Relaxed structures: Ga5P3As2

Biaxial strain was applied to Ga5P3As2 in the (010) plane. Positive strain is tensile. The atoms and the rest of the lattice relaxed, so that the only stress is the imposed one.

Ga5P3As2 (C2), -1% biaxial strain in the (010) plane, relaxed in r2SCAN (VASP):
{"group": "C2", "cell": {"a": 12.25, "b": 5.58, "c": 8.663, "beta": 134.97}, "sites": [["As", "4c", 0.2, 0.2499, 0.1018], ["Ga", "2a", 0, 0.9843, 0], ["Ga", "4c", 0.0932, 0.5002, 0.7912], ["Ga", "4c", 0.1975, 0.0076, 0.5931], ["P", "2b", 0, 0.2503, 0.5], ["P", "4c", 0.102, 0.75, 0.3037]]}

Ga5P3As2 (C2), -1% biaxial strain in the (010) plane, relaxed in PBEsol (VASP):
{"group": "C2", "cell": {"a": 12.222, "b": 5.573, "c": 8.643, "beta": 134.97}, "sites": [["As", "4c", 0.1999, 0.2499, 0.1019], ["Ga", "2a", 0, 0.9832, 0], ["Ga", "4c", 0.0928, 0.5002, 0.7907], ["Ga", "4c", 0.1974, 0.0081, 0.5928], ["P", "2b", 0, 0.2503, 0.5], ["P", "4c", 0.1022, 0.75, 0.304]]}

Ga5P3As2 (C2), -2% biaxial strain in the (010) plane, relaxed in r2SCAN (VASP):
{"group": "C2", "cell": {"a": 12.126, "b": 5.626, "c": 8.575, "beta": 134.97}, "sites": [["As", "4c", 0.1999, 0.2499, 0.1018], ["Ga", "2a", 0, 0.9842, 0], ["Ga", "4c", 0.0931, 0.5002, 0.7911], ["Ga", "4c", 0.1976, 0.0076, 0.5932], ["P", "2b", 0, 0.2503, 0.5], ["P", "4c", 0.1021, 0.7501, 0.3039]]}

Ga5P3As2 (C2), -2% biaxial strain in the (010) plane, relaxed in PBEsol (VASP):
{"group": "C2", "cell": {"a": 12.098, "b": 5.621, "c": 8.555, "beta": 134.97}, "sites": [["As", "4c", 0.1998, 0.2499, 0.1019], ["Ga", "2a", 0, 0.9831, 0], ["Ga", "4c", 0.0928, 0.5002, 0.7908], ["Ga", "4c", 0.1974, 0.0082, 0.5928], ["P", "2b", 0, 0.2503, 0.5], ["P", "4c", 0.1022, 0.75, 0.3042]]}

Ga5P3As2 (C2), -3% biaxial strain in the (010) plane, relaxed in r2SCAN (VASP):
{"group": "C2", "cell": {"a": 12.002, "b": 5.672, "c": 8.488, "beta": 134.97}, "sites": [["As", "4c", 0.1999, 0.2499, 0.1018], ["Ga", "2a", 0, 0.9841, 0], ["Ga", "4c", 0.0931, 0.5002, 0.7911], ["Ga", "4c", 0.1975, 0.0076, 0.5931], ["P", "2b", 0, 0.2504, 0.5], ["P", "4c", 0.1021, 0.75, 0.304]]}

Ga5P3As2 (C2), -3% biaxial strain in the (010) plane, relaxed in PBEsol (VASP):
{"group": "C2", "cell": {"a": 11.975, "b": 5.669, "c": 8.468, "beta": 134.97}, "sites": [["As", "4c", 0.1998, 0.2499, 0.102], ["Ga", "2a", 0, 0.983, 0], ["Ga", "4c", 0.0928, 0.5002, 0.7908], ["Ga", "4c", 0.1973, 0.0082, 0.5928], ["P", "2b", 0, 0.2504, 0.5], ["P", "4c", 0.1023, 0.7501, 0.3045]]}

Ga5P3As2 (C2), -3% biaxial strain in the (010) plane, other dimensions held, relaxed in r2SCAN (VASP):
{"group": "C2", "cell": {"a": 12.002, "b": 5.537, "c": 8.488, "beta": 134.97}, "sites": [["As", "4c", 0.1999, 0.25, 0.1018], ["Ga", "2a", 0, 0.9838, 0], ["Ga", "4c", 0.0931, 0.5001, 0.791], ["Ga", "4c", 0.1975, 0.0078, 0.5931], ["P", "2b", 0, 0.2502, 0.5], ["P", "4c", 0.1021, 0.7501, 0.304]]}

Ga5P3As2 (C2), -3% biaxial strain in the (010) plane, other dimensions held, relaxed in PBEsol (VASP):
{"group": "C2", "cell": {"a": 11.975, "b": 5.524, "c": 8.468, "beta": 134.97}, "sites": [["As", "4c", 0.1998, 0.25, 0.1019], ["Ga", "2a", 0, 0.9827, 0], ["Ga", "4c", 0.0928, 0.5002, 0.7907], ["Ga", "4c", 0.1973, 0.0083, 0.5927], ["P", "2b", 0, 0.2501, 0.5], ["P", "4c", 0.1022, 0.7501, 0.3044]]}
